Relaxed structures: ZnAl2S4

In a sheet of ZnAl2S4, every S atom was replaced by O, Se or Te. Each began in the structure of ZnAl2S4, and the atoms and the in-plane lattice relaxed within its symmetry.

A sheet of ZnAl2S4, relaxed in PBEsol (VASP):
7
Lattice="3.6266 0 0 -1.8133 3.1407 0 0 0 21.8908" pbc="T T F"
S 0 0 6.474
Zn 0 2.094 7.168
S 0 2.094 9.767
Al 1.813 1.047 10.889
S 0 0 12.317
Al 0 0 14.516
S 1.813 1.047 15.481

A sheet of ZnAl2O4, unstable to distortion according to a learned potential, relaxed in PBEsol (VASP):
7
Lattice="3.0484 0 0 -1.5242 2.64 0 0 0 20.329" pbc="T T F"
O 0 0 6.617
Zn 0 1.76 6.958
O 0 1.76 9.426
Al 1.524 0.88 10.12
O 0 0 11.3
Al 0 0 13.041
O 1.524 0.88 13.573

A sheet of ZnAl2Se4, relaxed in PBEsol (VASP):
7
Lattice="3.8143 0 0 -1.9071 3.3033 0 0 0 22.5737" pbc="T T F"
Se 0 0 6.513
Zn 0 2.202 7.324
Se 0 2.202 9.977
Al 1.907 1.101 11.204
Se 0 0 12.698
Al 0 0 15.034
Se 1.907 1.101 16.105

A sheet of ZnAl2Te4, relaxed in PBEsol (VASP):
7
Lattice="4.1315 0 0 -2.0658 3.578 0 0 0 23.4639" pbc="T T F"
Te 0 0 6.564
Zn 0 2.385 7.492
Te 0 2.385 10.249
Al 2.066 1.193 11.626
Te 0 0 13.231
Al 0 0 15.791
Te 2.066 1.193 17.002

A sheet of ZnAl2Se4, held on the lattice of ZnAl2S4, relaxed in PBEsol (VASP):
7
Lattice="3.6242 0 0 -1.8121 3.1387 0 0 0 21.8908" pbc="T T F"
Se 0 0 5.988
Zn 0 2.092 7.025
Se 0 2.092 9.59
Al 1.812 1.046 10.903
Se 0 0 12.418
Al 0 0 14.755
Se 1.812 1.046 15.935
